Relaxed structures: FeVO4

In FeVO4, a fraction x of the V atoms was replaced by Ta. Every composition used one cell of 12 atoms with 2 of these sites, and the atoms and the lattice relaxed.

Fe2TaVO8 (Amm2), spin-polarized, relaxed in PBE (VASP):
{"group": "Amm2", "cell": {"a": 6.27, "b": 5.797, "c": 8.55}, "sites": [["Fe", "4c", 0.2564, 0, 0.4981], ["O", "4c", 0.232, 0, 0.2745], ["O", "4c", 0.2877, 0, 0.7328], ["O", "4d", 0, 0.2283, 0.5203], ["O", "4e", 0.5, 0.2453, 0.4749], ["Ta", "2a", 0, 0, 0.1451], ["V", "2b", 0.5, 0, 0.8535]]}

FeTaO4 (Cmcm), spin-polarized, relaxed in PBE (VASP):
{"group": "Cmcm", "cell": {"a": 5.872, "b": 8.775, "c": 6.321}, "sites": [["Fe", "4b", 0, 0.5, 0], ["O", "8f", 0, 0.2782, 0.0218], ["O", "8g", 0.236, 0.4783, 0.75], ["Ta", "4c", 0, 0.1495, 0.25]]}
